Relaxed structures: Sn2S3Te

Films of Sn2S3Te with (110) faces were cut to different thicknesses. Each has the bulk's composition, and bare surfaces. Indices refer to the conventional cell of the ordered crystal (Imm2). The in-plane lattice was held at the bulk's, and all atoms relaxed.

Sn2S3Te (Imm2), relaxed in PBE (VASP):
{"group": "Imm2", "cell": {"a": 7.385, "b": 8.02, "c": 10.961}, "sites": [["S", "4c", 0.2456, 0.5, 0.6274], ["S", "4d", 0, 0.2264, 0.3762], ["S", "4d", 0, 0.2711, 0.864], ["Sn", "4c", 0.2475, 0.5, 0.8696], ["Sn", "4d", 0, 0.2674, 0.624], ["Te", "4c", 0.2127, 0.5, 0.1389]]}

The (110) surface of Sn2S3Te (Imm2), 5.4 Å film, relaxed in PBE (VASP):
12
Lattice="7.7297 -0.0007 0 -0.0399 7.7296 0 0 0 15.9734" pbc="T T F"
S 5.6 3.765 6.283
S 2.326 0.161 6.522
S 5.732 7.711 6.548
Te 1.727 3.997 6.931
Sn 4.058 5.746 6.924
Sn 3.934 2.115 6.951
Sn 6.166 0.095 9.049
Sn 2.066 0.238 9.022
Te 0.173 2.436 9.042
S 4.17 6.141 9.425
S 4.012 1.856 9.451
S 0.385 6.293 9.69

The (110) surface of Sn2S3Te (Imm2), 10.9 Å film, relaxed in PBE (VASP):
24
Lattice="7.7297 -0.0007 0 -0.0399 7.7296 0 0 0 21.4066" pbc="T T F"
Te 2.187 4.004 6.033
S 2.423 0.149 6.719
S 5.877 0.204 6.714
S 5.889 4.104 6.704
Sn 4.189 2.22 6.904
Sn 4.116 5.9 6.936
Te 0.263 2.449 9.095
Sn 2.197 0.267 9.309
Sn 6.04 0.268 9.37
S 4.1 2.075 9.395
S 0.242 6.221 9.445
S 4.071 6.174 9.44
S 2.143 0.362 11.962
Sn 0.356 2.325 12.036
S 2.169 4.263 11.966
S 6.268 4.255 12.012
Sn 0.337 6.167 12.097
Te 5.915 0.36 12.312
Sn 2.444 4.219 14.471
Sn 6.124 4.165 14.502
S 0.419 2.488 14.692
S 4.249 2.456 14.702
S 0.456 5.942 14.687
Te 4.329 6.158 15.374

The (110) surface of Sn2S3Te (Imm2), 16.3 Å film, relaxed in PBE (VASP):
36
Lattice="7.7297 -0.0007 0 -0.0399 7.7296 0 0 0 26.8397" pbc="T T F"
Te 2.264 4.091 6.04
S 2.521 0.23 6.719
S 5.975 0.287 6.676
S 5.975 4.177 6.669
Sn 4.271 2.303 6.894
Sn 4.211 5.98 6.921
Te 0.398 2.539 9.084
Sn 2.315 0.343 9.322
Sn 6.172 0.354 9.308
S 4.218 2.155 9.381
S 0.362 6.279 9.447
S 4.196 6.257 9.422
S 2.226 0.422 11.961
Sn 0.473 2.461 12.064
S 2.27 4.327 12.138
S 6.368 4.321 12.133
Sn 0.426 6.215 12.096
Te 6.045 0.483 12.216
Te 4.302 6.501 14.624
S 0.479 2.527 14.702
Sn 6.312 4.36 14.744
S 0.466 6.158 14.707
Sn 2.336 4.333 14.776
S 4.384 2.591 14.879
S 6.288 0.59 17.418
S 6.247 4.424 17.392
S 2.661 0.59 17.459
Sn 4.463 2.502 17.518
Sn 4.431 6.375 17.532
Te 2.257 4.408 17.756
Sn 2.513 0.536 19.945
Sn 6.565 0.577 19.919
S 4.578 2.297 20.121
S 0.608 6.552 20.171
S 4.497 6.571 20.164
Te 0.715 2.534 20.799
